Crystal record: Cs3RbF4 (Im-3m)

Cs3RbF4 was derived from CsCl (Pm-3m) by replacing 25% of the Cs by Rb in an ordered pattern, then replacing Cl by F.

PBEsol: plane-wave DFT (VASP), gave the structure
HSE06@PBE: hybrid DFT (GPAW), at the PBEsol geometry
PET-MAD-S 1.6: machine-learned potential, relaxed for itself
SCAN: meta-GGA DFT (VASP), relaxed for itself

Computing times, on virtual CPUs of a shared Intel Xeon server
Method | k-points | One run
PBEsol (VASP) | 4×4×4 | not given
SCAN (VASP) | 4×4×4 | not given
HSE06@PBE (GPAW) | 3×3×3 | 73 s on 2 CPUs
PET-MAD-S 1.6 | n/a | under 1 s on 1 CPU
One run is the wall time to compute the 8-atom cell from scratch, at fixed geometry with those k-points, plus any analysis of its bands, orbitals and charges, which differs between methods.

A machine-learned potential finds that this structure, once disturbed, distorts and gains at least 107 meV per atom.

Cubic, Im-3m (No. 229), with a = 7.086 Å
F 8c (1/4, 1/4, 1/4)
Rb 2a (0, 0, 0)
Cs 6b (0, 0, 1/2)

Property | Method and value
Band gap (eV) | PBEsol gives 6.05, HSE06@PBE gives 8.30, SCAN gives 6.93
Formation energy (eV/atom) | PBEsol gives −2.584, PET-MAD-S 1.6 gives −2.809, SCAN gives −2.808
Volume per atom (Å³) | PBEsol gives 22.24, PET-MAD-S 1.6 gives 23.07, SCAN gives 22.70
Bulk modulus (GPa) | PBEsol gives 32, PET-MAD-S 1.6 gives 31
Harmonic-mean electron mass (m_e) | PBEsol gives 0.410
Mean electronic permittivity | PBEsol gives 2.65
Shear modulus (GPa) | PBEsol gives 12, PET-MAD-S 1.6 gives 11
Highest TO phonon at Γ (cm⁻¹) | PBEsol gives 147, PET-MAD-S 1.6 gives 152

In PBEsol the gap is direct; the valence edge is mainly F p; the conduction edge is mainly Cs s, Rb s and F s.

At 0 K, PBEsol finds it unstable, with imaginary vibration at the zone centre (down to 42i cm⁻¹).